Relaxed structures: Rb2Sb2SSe3

In Rb2Sb2SSe3, a fraction x of the Se atoms was replaced by Te. Every composition used one cell of 8 atoms with 3 of these sites, and the atoms and the lattice relaxed.

Rb2Sb2SSe3 (P1), relaxed in LDA (SIESTA):
8
Lattice="6.4365 0.174 -0.0488 -0.4581 6.6045 -0.0158 -2.3657 -2.7043 6.1274" pbc="T T T"
S 3.226 0.515 0.199
Se 3.655 3.062 2.798
Sb 3.497 0.46 2.969
Se 0.93 0.005 3.207
Rb 0.428 3.299 3.161
Se 3.571 0.72 5.839
Sb 0.991 0.261 6.08
Rb -2.81 3.881 6.105

Rb2Sb2STeSe2 (P1), relaxed in PBEsol (our DFT code):
8
Lattice="6.5453 -0.0659 0.153 -0.7145 7.0775 -0.1221 -2.1202 -2.8768 6.2768" pbc="T T T"
Sb 3.406 2.912 0.169
S 3.28 0.496 0.346
Se 3.817 2.954 3.022
Rb 0.531 3.547 3.09
Sb 3.553 0.413 3.151
Te 0.777 -0.012 3.429
Se 3.794 0.507 6.002
Rb 3.71 4.117 6.219

Rb2Sb2STeSe2 (P1), relaxed in LDA (SIESTA):
8
Lattice="6.4073 -0.0438 0.1685 -0.6751 6.8427 -0.2371 -2.0726 -2.8874 6.2679" pbc="T T T"
Sb 3.314 2.892 0.143
S 3.17 0.441 0.301
Se 3.8 2.874 2.985
Rb 0.581 3.373 2.999
Sb 3.503 0.3 3.096
Te 0.691 -0.082 3.42
Se 3.798 0.427 5.954
Rb 3.632 3.893 6.139

Rb2Sb2STe2Se (P1), relaxed in PBEsol (our DFT code):
8
Lattice="6.4756 -0.2161 0.3288 -0.8643 6.7717 0.1652 -1.8845 -2.4192 6.6401" pbc="T T T"
Rb -0.018 0.03 0.143
S 3.222 0.352 0.584
Te 3.834 3.228 3.107
Sb 3.569 0.447 3.431
Te 0.825 -0.105 3.705
Rb 0.52 3.269 4.43
Se 3.902 0.745 6.194
Sb 1.414 0.304 6.795

Rb2Sb2STe2Se (P1), relaxed in LDA (SIESTA):
8
Lattice="6.2847 -0.144 0.2819 -0.7729 6.5549 0.1704 -1.8995 -2.3624 6.6347" pbc="T T T"
Rb -0.018 -0.015 0.145
S 3.116 0.331 0.568
Te 3.727 3.273 3.061
Sb 3.494 0.448 3.382
Te 0.711 -0.124 3.664
Rb 0.512 3.159 4.453
Se 3.834 0.755 6.162
Sb 1.286 0.367 6.749

Rb2Sb2STe3 (P1), relaxed in PBEsol (our DFT code):
8
Lattice="6.3604 -0.1544 0.3917 -0.7952 6.8436 0.2145 -1.8031 -2.4109 6.903" pbc="T T T"
Rb -0.095 -0.145 0.485
S 3.095 0.396 0.592
Te 3.842 3.285 3.121
Sb 3.555 0.524 3.5
Te 0.82 0.089 3.99
Rb 0.577 3.502 4.672
Te 4.121 0.761 6.397
Sb 1.388 0.35 7.085

Rb2Sb2STe3 (P1), relaxed in LDA (SIESTA):
8
Lattice="6.284 -0.1327 0.3466 -0.7654 6.6166 0.1348 -1.8348 -2.419 6.8552" pbc="T T T"
Rb -0.103 -0.099 0.438
S 3.036 0.344 0.552
Te 3.791 3.248 3.079
Sb 3.511 0.433 3.395
Te 0.754 -0.04 3.889
Rb 0.578 3.28 4.573
Te 4.068 0.696 6.317
Sb 1.302 0.327 6.994
